Relaxed structures: Cu3N

In Cu3N, a fraction x of the Cu atoms was replaced by Na. Every composition used one cell of 8 atoms with 6 of these sites, and the atoms and the lattice relaxed.

Cu3N (Pm-3m), relaxed in r2SCAN (VASP):
{"group": "Pm-3m", "cell": {"a": 3.794}, "sites": [["Cu", "3c", 0, 0.5, 0.5], ["N", "1b", 0.5, 0.5, 0.5]]}

NaCu2N (P4/mmm), relaxed in r2SCAN (VASP):
{"group": "P4/mmm", "cell": {"a": 3.723, "c": 4.853}, "sites": [["Cu", "2e", 0, 0.5, 0.5], ["N", "1d", 0.5, 0.5, 0.5], ["Na", "1c", 0.5, 0.5, 0]]}

NaCu2N (P4/mmm), relaxed in PBEsol (VASP):
{"group": "P4/mmm", "cell": {"a": 3.703, "c": 4.879}, "sites": [["Cu", "2e", 0, 0.5, 0.5], ["N", "1d", 0.5, 0.5, 0.5], ["Na", "1c", 0.5, 0.5, 0]]}

Na2CuN (P4/mmm), relaxed in r2SCAN (VASP):
{"group": "P4/mmm", "cell": {"a": 4.808, "c": 3.611}, "sites": [["Cu", "1c", 0.5, 0.5, 0], ["N", "1d", 0.5, 0.5, 0.5], ["Na", "2e", 0, 0.5, 0.5]]}

Na2CuN (P4/mmm), relaxed in PBEsol (VASP):
{"group": "P4/mmm", "cell": {"a": 4.829, "c": 3.592}, "sites": [["Cu", "1c", 0.5, 0.5, 0], ["N", "1d", 0.5, 0.5, 0.5], ["Na", "2e", 0, 0.5, 0.5]]}

Na5CuN2 (I4/mmm), relaxed in PBEsol (VASP):
{"group": "I4/mmm", "cell": {"a": 6.714, "c": 8.145}, "sites": [["Cu", "2a", 0, 0, 0], ["N", "4e", 0, 0, 0.2245], ["Na", "2b", 0, 0, 0.5], ["Na", "8f", 0.25, 0.25, 0.25]]}

Na3N (Pm-3m), relaxed in r2SCAN (VASP):
{"group": "Pm-3m", "cell": {"a": 4.713}, "sites": [["N", "1b", 0.5, 0.5, 0.5], ["Na", "3c", 0, 0.5, 0.5]]}

Na3N (Pm-3m), relaxed in PBEsol (VASP):
{"group": "Pm-3m", "cell": {"a": 4.706}, "sites": [["N", "1b", 0.5, 0.5, 0.5], ["Na", "3c", 0, 0.5, 0.5]]}
